Relaxed structures: MgTe2

Films of MgTe2 with (111) faces were cut to different thicknesses. Each has the bulk's composition, and bare surfaces. The in-plane lattice was held at the bulk's, and all atoms relaxed.

The (111) surface of MgTe2 (Pa-3), 4.1 Å film, relaxed in PBE (VASP):
12
Lattice="10.0486 0 0 -5.0243 8.7023 0 0 0 16.1722" pbc="T T F"
Te 3.753 0.698 7.015
Te 7.567 2.901 7.015
Te 3.753 5.103 7.015
Te 0 0 8.086
Mg 0 2.901 8.086
Mg 5.024 2.901 8.086
Te 0 5.802 8.086
Mg -2.512 7.252 8.086
Mg 2.512 7.252 8.086
Te 6.296 0.698 9.158
Te 2.481 2.901 9.158
Te 6.296 5.103 9.158

The (111) surface of MgTe2 (Pa-3), 8.2 Å film, relaxed in PBE (VASP):
24
Lattice="10.0486 0 0 -5.0243 8.7023 0 0 0 20.2746" pbc="T T F"
Te 2.806 1.238 7.015
Te 7.574 1.811 7.015
Te 4.694 5.654 7.015
Te 0 5.802 6.977
Mg 5.024 2.901 7.6
Mg -0.432 3.425 8.38
Mg 2.274 6.616 8.38
Mg -1.842 7.364 8.38
Te 0 0 8.81
Te 6.27 0.541 9.2
Te 2.358 3.002 9.2
Te 6.445 5.16 9.2
Te -1.421 3.543 11.075
Te 2.667 5.7 11.075
Te -1.246 8.162 11.075
Te 0 0 11.465
Mg 6.867 1.338 11.895
Mg 2.75 2.087 11.895
Mg 5.456 5.278 11.895
Mg 0 5.802 12.675
Te 5.024 2.901 13.297
Te 0.331 3.049 13.26
Te -2.549 6.892 13.26
Te 2.219 7.464 13.26

The (111) surface of MgTe2 (Pa-3), 12.3 Å film, relaxed in PBE (VASP):
36
Lattice="10.0486 0 0 -5.0243 8.7023 0 0 0 24.3769" pbc="T T F"
Te -1.935 3.415 6.31
Te 3.034 5.319 6.31
Te -1.099 8.671 6.31
Te 0 5.802 6.521
Mg 5.024 2.901 7.862
Mg -0.164 2.925 8.346
Mg 2.574 7.098 8.346
Mg -2.409 7.382 8.346
Te 0 0 8.681
Te 6.254 0.71 9.593
Te 2.513 2.931 9.593
Te 6.307 5.061 9.593
Te -1.504 3.792 10.707
Te 2.493 5.504 10.707
Te -0.988 8.109 10.707
Te 0 0 11.485
Mg 2.512 1.45 12.188
Mg 7.536 1.45 12.188
Mg 0 5.802 12.188
Mg 5.024 5.802 12.188
Te 5.024 2.901 12.892
Te 0.988 3.494 13.669
Te -2.493 6.099 13.669
Te 1.504 7.811 13.669
Te -1.229 2.19 14.784
Te 3.742 6.542 14.784
Te -2.513 8.672 14.784
Te 5.024 2.901 15.696
Mg 2.409 4.221 16.031
Mg -2.574 4.506 16.031
Mg 0.164 8.678 16.031
Mg 0 0 16.515
Te 0 5.802 17.856
Te 1.099 2.932 18.067
Te -3.034 6.284 18.067
Te 1.935 8.188 18.067
